Relaxed structures from a DFT study of interstitial Cr in HfZrO4 (Cmmm)

They can include metastable forms and reference structures, such as a clean host or a free molecule. Learned potentials proposed many of the starting structures, and made any amorphous part.

A periodic cell (CrHf24O96Zr24, charge +1, atomic moments summing to 2.6 μB), relaxed in r2SCAN:
145
Lattice="-13.71 0 0 -6.855 -6.8707 9.7154 -6.855 6.8707 9.7154" pbc="T T T"
Hf -6.819 0.005 0.008
O -8.893 -0.013 0.075
Zr -10.306 0.014 1.638
Zr -3.429 0.013 1.63
O -15.787 0.018 3.235
O -11.632 0.017 3.249
O -8.933 -0.003 3.242
Hf -6.855 -0.009 3.232
O -4.771 0.013 3.242
Hf -13.71 0.004 3.253
O -3.415 -2.079 4.821
O -17.115 2.136 4.844
O -10.307 -2.106 4.85
O -13.697 -1.325 4.854
O -6.829 -1.327 4.858
Zr -10.275 0.001 4.863
Zr -3.422 0.036 4.851
O -13.711 1.322 4.861
O -6.853 1.321 4.851
O -10.27 2.115 4.86
Zr -6.845 3.416 4.854
O -8.238 -3.409 6.384
Hf -17.091 -3.327 6.437
O -5.5 -3.461 6.508
O -15.036 -3.389 6.452
O -12.369 -3.445 6.483
Hf -10.311 -3.433 6.46
O -15.788 -0.002 6.473
Hf -13.703 -0.004 6.477
O -11.622 0.001 6.483
O -8.928 0.001 6.475
Hf -6.848 0.008 6.463
O -4.767 0.014 6.471
Hf -17.13 3.435 6.467
O -15.049 3.441 6.462
O -12.36 3.437 6.472
Hf -10.279 3.442 6.473
O -8.194 3.447 6.47
O -5.502 3.427 6.473
Cr -18.853 -5.119 8.031
O -7.05 -5.568 8.094
O -13.735 -5.549 8.091
O -16.935 -4.732 8.078
O -10.242 -4.747 8.096
Zr -13.719 -3.434 8.09
Zr -7.076 -3.352 8.066
O -17.143 -2.088 8.103
O -10.254 -2.114 8.091
O -13.706 -1.324 8.096
O -6.863 -1.297 8.097
Zr -17.132 0.025 8.094
Zr -10.274 0.008 8.098
O -13.712 1.323 8.093
O -6.848 1.325 8.091
O -17.133 2.119 8.092
O -10.27 2.119 8.091
Zr -13.705 3.434 8.088
Zr -6.85 3.419 8.093
O -17.125 4.742 8.09
O -10.279 4.766 8.09
O -6.836 5.532 8.084
O -13.723 5.555 8.097
O -19.186 -3.655 9.567
O -11.614 -6.853 9.706
Hf -17.075 -3.368 9.742
O -15.032 -3.407 9.733
O -12.362 -3.436 9.698
Hf -10.3 -3.426 9.724
Hf -20.562 0.013 9.719
O -18.481 0.019 9.712
O -15.789 -0.003 9.716
Hf -13.705 0.001 9.71
O -11.624 0.005 9.712
O -8.933 0.004 9.725
O -19.214 3.429 9.715
Hf -17.134 3.433 9.722
O -15.053 3.439 9.71
O -12.359 3.439 9.704
Hf -10.279 3.446 9.707
O -8.195 3.441 9.711
O -8.942 6.839 9.728
Hf -6.875 6.786 9.745
O -8.221 -3.39 9.783
O -20.56 -5.572 11.317
O -13.686 -5.543 11.338
O -17.121 -4.74 11.32
O -10.289 -4.744 11.34
Zr -20.506 -3.47 11.319
Zr -13.672 -3.433 11.347
O -17.158 -2.102 11.341
O -10.304 -2.093 11.336
O -20.518 -1.345 11.313
O -13.697 -1.32 11.335
Zr -17.137 0.022 11.329
Zr -10.286 0.013 11.336
O -20.578 1.31 11.342
O -13.713 1.326 11.326
O -17.127 2.118 11.335
O -10.271 2.121 11.324
Zr -20.561 3.413 11.331
Zr -13.708 3.44 11.321
O -17.137 4.763 11.332
O -10.281 4.769 11.329
O -13.68 5.547 11.334
O -20.571 5.527 11.357
O -19.2 -3.458 12.948
O -21.883 -3.432 12.915
O -15.043 -3.432 12.946
Hf -10.262 -3.403 12.947
O -18.494 0.005 12.938
Hf -13.718 0.015 12.934
O -19.208 3.432 12.938
O -12.348 3.424 12.934
Hf -10.268 3.44 12.929
Hf -17.121 -3.446 12.966
O -12.346 -3.435 12.962
O -22.664 0.006 12.982
Hf -20.575 -0.022 12.954
O -15.798 0.001 12.955
O -11.636 0.032 12.955
O -21.902 3.428 12.952
Hf -17.122 3.448 12.955
O -15.041 3.44 12.953
Zr -20.556 -3.441 14.562
O -17.143 -2.11 14.565
O -10.317 -2.08 14.587
O -20.54 -1.333 14.565
O -13.684 -1.332 14.555
Zr -17.172 0.003 14.555
Zr -10.319 0.046 14.581
O -20.551 1.317 14.562
O -13.72 1.309 14.581
O -23.983 2.149 14.584
O -17.155 2.112 14.564
Zr -20.542 3.431 14.553
Zr -13.662 3.421 14.554
O -22.625 -0.037 16.134
Hf -13.779 -0.073 16.156
Hf -20.547 -0.003 16.18
O -18.481 0.008 16.203
O -15.815 -0.028 16.167
O -11.663 0.229 16.32
Zr -23.797 -0.07 17.841
Zr -17.124 0.006 17.814
O -25.332 -0.002 19.422

A periodic cell (CrHf12O48Zr12, charge +1, atomic moments summing to 2.6 μB), relaxed in r2SCAN:
73
Lattice="6.855 -6.8707 0 -6.855 -6.8707 0 0 0 -9.7154" pbc="T T T"
O 1.345 -10.351 -9.704
Hf -3.412 -10.315 -9.694
O -1.342 -10.311 -9.691
O -4.802 -6.86 -9.681
O 4.752 -6.873 -9.692
Hf 6.826 -6.846 -9.69
Hf -3.416 -3.467 -9.688
O 1.35 -3.471 -9.694
O -0.022 -12.408 -8.087
Zr 0.035 -10.291 -8.082
O -3.43 -8.989 -8.088
O -0.001 -8.167 -8.129
Zr -3.421 -6.882 -8.089
Zr 3.375 -6.888 -8.095
O -0.053 -5.534 -8.109
O -3.396 -4.774 -8.071
O 3.428 -4.771 -8.092
Zr -0.022 -3.425 -8.085
O -0.017 -1.319 -8.093
O 3.406 -9.01 -8.048
O -1.346 -10.306 -6.486
O -2.105 -6.88 -6.452
O 4.75 -6.868 -6.488
Hf 6.821 -6.867 -6.485
O -4.799 -6.837 -6.486
Hf -0.027 -6.842 -6.492
O 2.056 -6.828 -6.475
Hf -3.405 -3.462 -6.45
Hf 3.437 -3.461 -6.489
O 1.355 -3.446 -6.499
O 1.367 -10.397 -6.443
O -1.334 -3.437 -6.448
Zr -0.033 -10.353 -4.865
O -3.473 -9.003 -4.872
O 3.367 -8.957 -4.905
O 0.019 -8.242 -4.947
Zr -3.513 -6.935 -4.879
Zr 3.423 -6.838 -4.876
Zr 0.072 -3.417 -4.872
O 0.034 -1.317 -4.873
O -0.045 -12.435 -4.842
O -0.012 -5.572 -4.824
O 3.437 -4.751 -4.838
O -3.223 -4.779 -4.683
Hf 0.066 -7.092 -3.272
Hf -3.416 -10.283 -3.225
O -1.352 -10.268 -3.226
O 1.309 -10.261 -3.238
Hf 3.34 -10.089 -3.194
O -2.096 -7.086 -3.24
O -4.807 -6.851 -3.24
O 2.098 -6.917 -3.226
O 4.757 -6.912 -3.238
Hf 6.823 -6.896 -3.24
Cr -1.721 -5.153 -3.233
O 1.358 -3.459 -3.223
O -1.352 -3.22 -3.225
O -0.226 -5.53 -1.778
O -0.031 -12.428 -1.626
Zr -0.015 -10.339 -1.589
O -3.481 -8.991 -1.59
O 0.039 -8.221 -1.56
Zr -3.52 -6.892 -1.593
Zr 3.437 -6.826 -1.597
O -3.434 -4.736 -1.639
O 3.452 -4.744 -1.622
Zr 0.069 -3.372 -1.588
O 0.024 -1.305 -1.591
O 3.386 -8.938 -1.519
O -2.115 -6.87 -0.016
Hf -0.042 -6.844 -0.016
O 2.041 -6.782 -0.018
O -1.343 -3.426 -0.011

A periodic cell (CrHf12O48Zr12, charge +5, atomic moments summing to 0.9 μB), relaxed in r2SCAN:
73
Lattice="6.855 -6.8707 0 -6.855 -6.8707 0 0 0 -9.7154" pbc="T T T"
O -1.386 -10.243 -9.701
Hf -6.764 -6.901 -9.678
O -4.709 -6.855 -9.665
O 4.83 -6.928 -9.691
O 1.3 -3.457 -9.669
Hf 3.357 -3.398 -9.672
Hf 0.08 -6.774 -9.622
Hf -3.487 -3.523 -9.636
O 0.016 -12.402 -8.112
Zr 0.021 -10.293 -8.107
O -3.443 -8.987 -8.084
O 3.362 -9.002 -8.119
O 0.088 -8.18 -8.114
Zr -3.289 -6.921 -8.083
Zr 3.418 -6.89 -8.096
O 0.015 -5.566 -8.054
O 3.427 -4.779 -8.116
O -3.424 -4.74 -8.058
Zr -0.117 -3.392 -8.081
O 0.032 -1.324 -8.09
O -1.379 -10.252 -6.51
Hf 3.354 -10.272 -6.497
O -4.723 -6.868 -6.529
Hf 0.088 -6.945 -6.451
O 4.82 -6.943 -6.506
Hf -6.781 -6.848 -6.509
Hf 3.371 -3.468 -6.515
O 1.312 -3.448 -6.524
O 1.298 -10.279 -6.443
O -2.001 -6.993 -6.429
O 2.158 -6.914 -6.43
O -1.417 -3.316 -6.421
O -3.388 -4.826 -4.991
O -0.029 -12.412 -4.854
Zr -0.158 -10.365 -4.92
O -3.471 -9.02 -4.873
Zr -3.468 -6.971 -4.913
Zr 3.608 -6.785 -4.913
O -0.005 -5.512 -4.941
O 3.462 -4.769 -4.851
Zr 0.056 -3.365 -4.904
O 0.065 -1.3 -4.869
O 0.254 -8.2 -4.64
O 3.12 -8.99 -4.538
O 1.37 -10.363 -3.266
Hf -6.799 -6.904 -3.251
O 2.086 -6.845 -3.266
Hf -0.156 -6.576 -3.287
Hf -3.237 -3.854 -3.311
Hf 3.386 -3.398 -3.251
O -1.375 -10.263 -3.236
O 4.807 -6.932 -3.223
O -4.745 -6.812 -3.245
O -2.115 -6.777 -3.242
O -1.321 -3.485 -3.244
O 1.334 -3.482 -3.24
Cr 1.828 -8.623 -3.045
O 0.409 -8.301 -1.961
O 3.063 -8.919 -1.873
O -0.03 -12.45 -1.621
Zr -0.18 -10.458 -1.565
O -3.477 -8.989 -1.624
Zr -3.457 -6.934 -1.58
O 0.015 -5.547 -1.577
O -3.44 -4.776 -1.565
O 3.47 -4.715 -1.617
Zr 0.043 -3.389 -1.583
O 0.069 -1.321 -1.62
Zr 3.636 -6.678 -1.544
O 1.303 -10.302 -0.065
O 2.148 -6.875 -0.066
O -1.994 -6.943 -0.048
O -1.418 -3.375 -0.048

A periodic cell (CrHf12O48Zr12, charge +6), relaxed in HSE06:
73
Lattice="6.855 -6.8707 0 -6.855 -6.8707 0 0 0 -9.7154" pbc="T T T"
O 1.337 -10.37 -9.712
O -1.295 -10.276 -9.712
O -2.148 -6.926 -9.708
Hf -6.795 -6.811 -9.665
O 4.781 -6.805 -9.652
Hf -3.472 -3.51 -9.675
Hf -3.246 -10.141 -9.634
Hf -0.22 -7.096 -9.609
O 3.407 -8.917 -8.154
O 0.009 -5.607 -8.167
O 3.409 -4.738 -8.16
O 0.034 -1.418 -8.164
Zr 0.039 -10.403 -8.051
O -3.486 -8.947 -8.091
O 0.039 -8.262 -8.062
O -0.016 -12.476 -8.037
Zr -3.477 -6.804 -8.049
Zr 3.561 -6.829 -7.978
O -3.409 -4.728 -8.042
Zr -0.17 -3.512 -7.981
O -1.364 -10.331 -6.495
O 1.32 -10.313 -6.464
Hf 3.366 -10.186 -6.453
O -4.753 -6.887 -6.462
O -2.073 -6.871 -6.496
Hf 0.018 -6.864 -6.479
O 2.118 -6.825 -6.51
O 1.294 -3.507 -6.52
Hf 3.401 -3.455 -6.495
Hf 0.051 -0.15 -6.464
O 4.745 -6.885 -6.397
O -1.342 -3.436 -6.413
O 0.023 -12.453 -4.93
Zr -0.058 -10.378 -4.885
O -3.483 -8.948 -4.899
O 0.082 -8.242 -4.881
Zr -3.38 -6.818 -4.892
Zr 3.35 -6.797 -4.862
O -3.441 -4.742 -4.912
O 3.307 -8.909 -4.781
O 0.068 -5.613 -4.813
O 3.358 -4.722 -4.833
Zr 0.103 -3.512 -4.834
O 0.098 -1.397 -4.805
O 4.837 -6.847 -3.414
O 1.296 -10.369 -3.253
Hf 3.34 -10.388 -3.293
Hf -3.4 -10.144 -3.323
Hf -0.072 -7.053 -3.308
Hf -6.752 -6.797 -3.318
O -1.385 -3.467 -3.327
O -1.362 -10.286 -3.227
O -4.724 -6.869 -3.248
O -2.068 -6.905 -3.224
O 1.318 -3.587 -3.053
O 2.103 -6.544 -2.849
Zr 3.969 -7.149 -1.703
O 0.092 -5.541 -1.656
O 3.414 -4.849 -1.657
Zr -0.302 -3.217 -1.723
O -0.043 -12.425 -1.628
Zr 0.04 -10.349 -1.635
O -3.477 -8.996 -1.601
O 3.483 -9.027 -1.624
O 0.053 -8.207 -1.594
Zr -3.471 -6.853 -1.633
O -3.406 -4.781 -1.621
O -0.301 -1.241 -1.634
Cr 1.78 -5.329 -1.344
O 1.469 -3.929 -0.396
O 2.045 -6.514 -0.235
O -4.766 -6.858 -0.01
O -1.315 -3.506 -0.006

A periodic cell (CrHf12O48Zr12, charge +5, net moment 1 μB), relaxed in HSE06:
73
Lattice="6.855 -6.8707 0 -6.855 -6.8707 0 0 0 -9.7154" pbc="T T T"
O -1.316 -10.283 -9.711
Hf -3.302 -10.162 -9.665
O -2.152 -6.915 -9.702
Hf -6.797 -6.832 -9.669
Hf -3.475 -3.485 -9.678
O -1.341 -3.46 -9.687
Hf -0.216 -7.064 -9.632
O 4.789 -6.842 -9.633
O 0.058 -1.411 -8.15
Zr 0.028 -10.395 -8.065
O -3.503 -8.948 -8.099
O 3.381 -8.916 -8.143
O 0.041 -8.256 -8.081
Zr -3.49 -6.811 -8.056
O -0.002 -5.609 -8.15
O -3.423 -4.73 -8.054
O 3.424 -4.742 -8.141
O -0.015 -12.474 -8.043
Zr 3.54 -6.823 -7.982
Zr -0.106 -3.52 -8.013
O -1.349 -10.313 -6.488
O 1.328 -10.317 -6.474
Hf 3.387 -10.203 -6.461
O -4.761 -6.879 -6.46
O -2.085 -6.884 -6.497
Hf 0.007 -6.882 -6.477
O 2.106 -6.828 -6.505
O 1.315 -3.508 -6.507
Hf 3.416 -3.442 -6.495
Hf 0.036 -0.136 -6.464
O 4.739 -6.891 -6.407
O -1.322 -3.44 -6.447
O 0.024 -12.454 -4.919
Zr -0.027 -10.371 -4.88
O -3.485 -8.954 -4.88
O 0.088 -8.236 -4.864
Zr -3.393 -6.827 -4.89
Zr 3.333 -6.799 -4.859
O -3.433 -4.742 -4.904
O 3.315 -8.917 -4.797
O 0.05 -5.61 -4.829
O 3.383 -4.731 -4.847
Zr 0.093 -3.515 -4.839
O 0.103 -1.4 -4.815
O 4.839 -6.882 -3.421
Hf 3.36 -10.372 -3.286
Hf -3.4 -10.18 -3.3
Hf -0.075 -7.016 -3.285
Hf -6.757 -6.818 -3.31
O -1.369 -3.456 -3.32
O 1.309 -10.373 -3.237
O -1.353 -10.292 -3.242
O -4.728 -6.851 -3.244
O -2.077 -6.894 -3.234
O 1.329 -3.635 -3.06
O 2.119 -6.553 -2.877
Zr 3.97 -7.107 -1.698
Zr -0.28 -3.267 -1.677
O -0.075 -12.436 -1.63
Zr 0.013 -10.352 -1.632
O -3.449 -8.967 -1.618
O 3.478 -8.999 -1.627
O 0.026 -8.218 -1.601
Zr -3.461 -6.843 -1.635
O 0.012 -5.538 -1.637
O -3.389 -4.765 -1.619
O 3.467 -4.819 -1.631
O -0.232 -1.268 -1.63
Cr 1.779 -5.36 -1.373
O 1.445 -3.88 -0.365
O 2.037 -6.527 -0.241
O 1.328 -10.371 -0.008
O -4.767 -6.846 -0.019

A periodic cell (CrHf12O48Zr12, charge +4, net moment 2 μB), relaxed in HSE06:
73
Lattice="6.855 -6.8707 0 -6.855 -6.8707 0 0 0 -9.7154" pbc="T T T"
O 1.338 -10.36 -9.714
O 2.09 -6.572 -9.466
O 1.389 -3.768 -9.429
O -0.049 -12.42 -8.107
Zr 0.016 -10.341 -8.104
O -3.414 -8.951 -8.107
O 3.534 -9.023 -8.106
O 0.022 -8.227 -8.106
Zr 3.781 -7.064 -8.115
Zr -3.407 -6.836 -8.106
O -0.04 -5.534 -8.108
Cr 1.731 -5.15 -8.109
O -3.342 -4.757 -8.105
O 3.503 -4.772 -8.099
Zr -0.321 -3.241 -8.097
O -0.068 -1.285 -8.106
O 2.076 -6.542 -6.777
O 1.371 -3.731 -6.743
O 1.336 -10.362 -6.497
O -1.314 -10.275 -6.469
O -2.08 -6.899 -6.47
O -4.731 -6.817 -6.498
Hf -3.33 -10.162 -6.433
Hf -0.068 -7.007 -6.437
O 4.804 -6.877 -6.411
Hf -6.78 -6.82 -6.444
Hf -3.469 -3.484 -6.443
O -1.348 -3.421 -6.401
O -3.49 -8.941 -4.857
O 3.356 -8.911 -4.919
O 0.098 -8.233 -4.864
O 0.019 -5.588 -4.891
O 3.441 -4.717 -4.89
Zr 0.062 -3.509 -4.859
O 0.103 -1.391 -4.917
O 0.009 -12.449 -4.819
Zr 0.035 -10.364 -4.838
Zr -3.434 -6.81 -4.839
Zr 3.432 -6.795 -4.837
O -3.406 -4.727 -4.819
Hf 3.439 -10.188 -3.25
O -1.271 -3.424 -3.254
Hf -3.4 -10.299 -3.247
O -1.316 -10.282 -3.248
O 1.365 -10.315 -3.249
O -4.757 -6.862 -3.247
O -2.077 -6.895 -3.25
Hf 0.007 -6.877 -3.249
O 4.733 -6.882 -3.247
O 2.106 -6.808 -3.249
O 1.356 -3.498 -3.247
Hf 0.023 -0.118 -3.249
O 0.012 -12.451 -1.678
Zr 0.04 -10.366 -1.659
Zr -3.426 -6.812 -1.659
O -3.4 -4.727 -1.679
Zr 0.022 -3.51 -1.667
O -3.488 -8.944 -1.631
O 3.361 -8.916 -1.58
O 0.095 -8.236 -1.637
Zr 3.409 -6.798 -1.645
O 0.019 -5.589 -1.606
O 3.445 -4.719 -1.605
O 0.104 -1.395 -1.579
Hf -3.322 -10.17 -0.061
Hf -0.061 -7.012 -0.062
O 4.811 -6.885 -0.094
Hf -6.778 -6.823 -0.053
Hf -3.467 -3.486 -0.053
O -1.341 -3.43 -0.086
O -1.312 -10.28 -0.026
O -2.078 -6.9 -0.026
O -4.728 -6.814 0

A periodic cell (CrHf12O48Zr12, charge +3, net moment 3 μB), relaxed in HSE06:
73
Lattice="6.855 -6.8707 0 -6.855 -6.8707 0 0 0 -9.7154" pbc="T T T"
Hf -6.81 -6.904 -9.679
O -2.115 -6.828 -9.691
Hf -0.086 -6.762 -9.686
Hf -3.362 -3.535 -9.686
O -1.333 -3.47 -9.691
Hf 3.363 -3.394 -9.679
O -1.379 -10.331 -9.626
O 4.786 -6.838 -9.626
O 0.078 -12.356 -8.136
Zr 0.037 -10.238 -8.088
O -3.434 -9.001 -8.059
O 3.422 -9.012 -8.115
O -0.014 -8.157 -8.115
Zr -3.469 -6.908 -8.075
Zr 3.37 -6.931 -8.089
O 0.065 -5.514 -8.097
O -3.512 -4.784 -8.097
O 3.331 -4.812 -8.136
Zr 0.021 -3.389 -8.075
O -0.013 -1.296 -8.059
Hf -0.026 -13.643 -6.479
O -1.291 -10.314 -6.479
O 1.339 -10.245 -6.479
O -4.791 -6.875 -6.479
Hf -0.028 -6.857 -6.479
O 2.069 -6.924 -6.479
O 4.699 -6.854 -6.479
O -2.114 -6.838 -6.479
O -1.333 -3.46 -6.479
Hf 3.434 -3.525 -6.479
Hf -3.419 -3.44 -6.479
O 1.344 -3.422 -6.479
Zr 0.037 -10.238 -4.869
O -3.434 -9.001 -4.898
Zr -3.468 -6.909 -4.883
Zr 3.371 -6.93 -4.869
O 0.065 -5.514 -4.861
O -3.512 -4.784 -4.861
Zr 0.021 -3.389 -4.883
O -0.013 -1.296 -4.899
O 0.076 -12.356 -4.822
O 3.422 -9.011 -4.843
O -0.014 -8.157 -4.843
O 3.33 -4.812 -4.822
O -1.379 -10.33 -3.331
Hf -6.81 -6.904 -3.279
O -2.114 -6.828 -3.267
Hf -0.085 -6.762 -3.272
O 4.787 -6.837 -3.332
Hf -3.361 -3.535 -3.272
O -1.333 -3.469 -3.267
Hf 3.363 -3.394 -3.278
O -4.76 -6.918 -3.221
O 1.312 -3.38 -3.221
O 1.335 -10.033 -3.003
O 2.072 -7.136 -3.002
O -0.097 -12.44 -1.621
Zr -0.345 -10.459 -1.621
O -3.361 -8.984 -1.621
O 3.565 -8.976 -1.621
Cr 1.704 -8.584 -1.621
O -0.157 -8.192 -1.621
Zr -3.418 -6.896 -1.621
Zr 3.753 -6.71 -1.621
O -0.009 -5.51 -1.621
O -3.438 -4.787 -1.621
O 3.504 -4.728 -1.621
Zr -0.029 -3.402 -1.621
O -0.087 -1.313 -1.621
O 1.335 -10.032 -0.24
O 2.073 -7.136 -0.239
O -4.76 -6.917 -0.021
O 1.312 -3.38 -0.021

A periodic cell (CrHf12O48Zr12, charge +2, net moment 2 μB), relaxed in HSE06:
73
Lattice="6.855 -6.8707 0 -6.855 -6.8707 0 0 0 -9.7154" pbc="T T T"
Hf -6.833 -6.871 -9.692
O -2.126 -6.825 -9.693
Hf -0.083 -6.772 -9.69
Hf -3.364 -3.524 -9.69
O -1.321 -3.472 -9.694
Hf 3.386 -3.428 -9.693
O -1.364 -10.34 -9.64
O 4.773 -6.829 -9.64
O 0.07 -12.358 -8.121
Zr 0.037 -10.244 -8.091
O -3.43 -9.002 -8.074
O 3.44 -9.008 -8.11
O -0.032 -8.16 -8.11
Zr -3.474 -6.91 -8.079
Zr 3.371 -6.925 -8.092
O 0.046 -5.513 -8.093
O -3.493 -4.785 -8.094
O 3.339 -4.811 -8.121
Zr 0.026 -3.387 -8.079
O -0.018 -1.295 -8.074
Hf -0.033 -13.667 -6.479
O -1.296 -10.31 -6.479
O 1.347 -10.244 -6.478
O -4.796 -6.881 -6.479
Hf -0.038 -6.853 -6.479
O 2.061 -6.925 -6.479
O 4.703 -6.857 -6.478
O -2.12 -6.848 -6.479
O -1.327 -3.45 -6.479
Hf 3.439 -3.501 -6.479
Hf -3.408 -3.444 -6.478
O 1.348 -3.416 -6.479
Zr 0.036 -10.244 -4.867
O -3.429 -9.002 -4.883
Zr -3.474 -6.911 -4.879
Zr 3.37 -6.924 -4.866
O 0.046 -5.512 -4.864
O -3.492 -4.785 -4.864
Zr 0.026 -3.387 -4.878
O -0.017 -1.295 -4.884
O 0.068 -12.358 -4.837
O 3.44 -9.008 -4.847
O -0.033 -8.16 -4.847
O 3.338 -4.811 -4.837
O -1.365 -10.339 -3.317
Hf -6.833 -6.871 -3.266
O -2.126 -6.825 -3.264
Hf -0.083 -6.773 -3.268
O 4.772 -6.829 -3.317
Hf -3.364 -3.524 -3.268
O -1.321 -3.472 -3.264
Hf 3.385 -3.428 -3.265
O -4.769 -6.909 -3.225
O 1.322 -3.387 -3.225
O 1.358 -10.057 -3.073
O 2.049 -7.112 -3.073
O -0.057 -12.409 -1.621
Zr -0.243 -10.364 -1.621
O -3.369 -8.994 -1.621
O 3.616 -9 -1.621
Cr 1.704 -8.584 -1.621
O -0.208 -8.167 -1.621
Zr -3.43 -6.901 -1.621
Zr 3.65 -6.804 -1.621
O 0.009 -5.508 -1.621
O -3.456 -4.79 -1.621
O 3.463 -4.759 -1.621
Zr -0.018 -3.397 -1.621
O -0.077 -1.303 -1.621
O 1.358 -10.057 -0.169
O 2.05 -7.112 -0.169
O -4.769 -6.909 -0.017
O 1.322 -3.387 -0.017

A periodic cell (CrHf12O48Zr12, charge +1, net moment 3 μB), relaxed in HSE06:
73
Lattice="6.855 -6.8707 0 -6.855 -6.8707 0 0 0 -9.7154" pbc="T T T"
Hf -6.841 -6.862 -9.699
O -2.125 -6.827 -9.695
Hf -0.073 -6.789 -9.698
O 4.775 -6.824 -9.656
Hf -3.407 -3.531 -9.691
O -1.332 -3.481 -9.693
Hf 3.384 -3.425 -9.701
O -1.38 -10.324 -9.622
O 0.034 -12.388 -8.095
Zr 0.037 -10.277 -8.077
O -3.439 -8.988 -8.083
O 3.425 -9.004 -8.12
O -0.029 -8.176 -8.121
Zr -3.474 -6.897 -8.082
Zr 3.377 -6.908 -8.117
O 0.025 -5.523 -8.09
O -3.442 -4.784 -8.067
O 3.342 -4.795 -8.118
Zr 0.01 -3.401 -8.085
O -0.004 -1.308 -8.085
Hf -0.037 -13.692 -6.476
O 1.346 -10.255 -6.461
Hf 3.438 -10.287 -6.474
O -4.789 -6.878 -6.477
O -2.117 -6.876 -6.48
Hf -0.03 -6.881 -6.484
O 2.061 -6.913 -6.497
O 4.722 -6.86 -6.514
Hf 3.445 -3.476 -6.481
O -1.331 -3.422 -6.477
O 1.342 -3.42 -6.481
O -1.314 -10.308 -6.444
O -3.443 -8.989 -4.872
Zr -3.457 -6.897 -4.872
Zr 3.371 -6.891 -4.881
O -0.005 -5.514 -4.891
O -3.473 -4.774 -4.868
O 3.374 -4.78 -4.862
Zr 0.027 -3.401 -4.876
O -0.009 -1.309 -4.875
O 0.066 -12.373 -4.84
Zr 0.031 -10.26 -4.84
O 3.436 -8.993 -4.837
O -0.017 -8.164 -4.838
O -1.367 -10.345 -3.302
Hf -6.832 -6.873 -3.256
O -2.115 -6.816 -3.265
Hf -0.04 -6.767 -3.267
O 4.787 -6.844 -3.335
Hf -3.375 -3.508 -3.259
O -1.323 -3.47 -3.263
Hf 3.393 -3.435 -3.259
O -4.763 -6.899 -3.229
O 2.086 -6.874 -3.22
O 1.321 -3.41 -3.227
O 1.357 -10.088 -3.091
Zr 3.627 -6.8 -1.655
O -0.056 -12.428 -1.628
Zr -0.22 -10.368 -1.587
O -3.394 -8.982 -1.625
O 3.626 -8.996 -1.614
Cr 1.704 -8.584 -1.621
O -0.219 -8.172 -1.628
Zr -3.418 -6.895 -1.627
O 0.003 -5.507 -1.615
O -3.45 -4.791 -1.627
O 3.463 -4.741 -1.614
Zr -0.03 -3.403 -1.615
O -0.054 -1.316 -1.617
O 2.051 -7.08 -0.151
O 1.322 -10.294 -0.023
O -4.768 -6.888 -0.015
O 1.316 -3.398 -0.013

A periodic cell (CrHf12O48Zr12), relaxed in HSE06:
73
Lattice="6.855 -6.8707 0 -6.855 -6.8707 0 0 0 -9.7154" pbc="T T T"
O 1.345 -10.328 -9.7
O -4.764 -6.887 -9.694
Hf 0.024 -6.876 -9.706
O 2.087 -6.862 -9.691
Hf 6.823 -6.869 -9.714
Hf -3.42 -3.445 -9.706
O 1.348 -3.444 -9.696
O -0.051 -12.408 -8.097
Zr -0.003 -10.307 -8.097
O -3.417 -8.995 -8.097
O 3.417 -8.998 -8.097
O 0.019 -8.205 -8.097
Zr -3.399 -6.91 -8.097
Zr 3.467 -6.884 -8.096
O -0.032 -5.548 -8.097
O -3.384 -4.782 -8.097
O 3.496 -4.777 -8.097
Zr -0.016 -3.418 -8.097
O 0.015 -1.331 -8.097
Hf -3.402 -10.33 -6.474
O 1.346 -10.328 -6.494
O -1.306 -10.243 -6.456
O -2.077 -6.97 -6.459
O 4.76 -6.952 -6.463
O -4.765 -6.886 -6.5
Hf 0.023 -6.877 -6.487
O 2.087 -6.862 -6.504
Hf 6.823 -6.869 -6.479
Hf -3.419 -3.447 -6.488
O -1.329 -3.359 -6.462
O 1.348 -3.444 -6.499
O -0.011 -12.397 -4.883
Zr 0.04 -10.293 -4.862
Zr -3.472 -6.947 -4.878
O -0.077 -5.49 -4.936
O -3.361 -4.836 -4.928
O 3.49 -4.771 -4.893
Zr 0.058 -3.381 -4.874
O 3.262 -9.06 -4.779
O -3.449 -9.013 -4.837
Zr 3.356 -6.931 -4.801
O 0.036 -1.31 -4.839
O 0.216 -8.161 -4.747
Hf -0.026 -13.68 -3.239
O 1.387 -10.517 -3.239
O -1.29 -10.265 -3.24
Cr 1.849 -8.494 -3.24
O -2.128 -6.87 -3.24
O 4.772 -6.857 -3.239
O -4.771 -6.832 -3.239
Hf -0.094 -6.644 -3.239
O 2.02 -6.467 -3.238
Hf -3.316 -3.673 -3.239
O -1.285 -3.454 -3.239
O 1.358 -3.478 -3.239
Hf 3.468 -3.538 -3.24
O 3.261 -9.06 -1.7
O 0.215 -8.162 -1.731
Zr 3.359 -6.929 -1.675
O -0.011 -12.397 -1.596
Zr 0.039 -10.292 -1.617
O -3.448 -9.013 -1.642
Zr -3.471 -6.947 -1.602
O -3.361 -4.836 -1.55
O 3.491 -4.77 -1.586
Zr 0.058 -3.381 -1.604
O 0.036 -1.31 -1.639
O -0.078 -5.49 -1.543
Hf -3.403 -10.329 -0.005
O -1.305 -10.244 -0.022
O -2.078 -6.971 -0.02
O 4.76 -6.953 -0.016
O -1.33 -3.359 -0.016
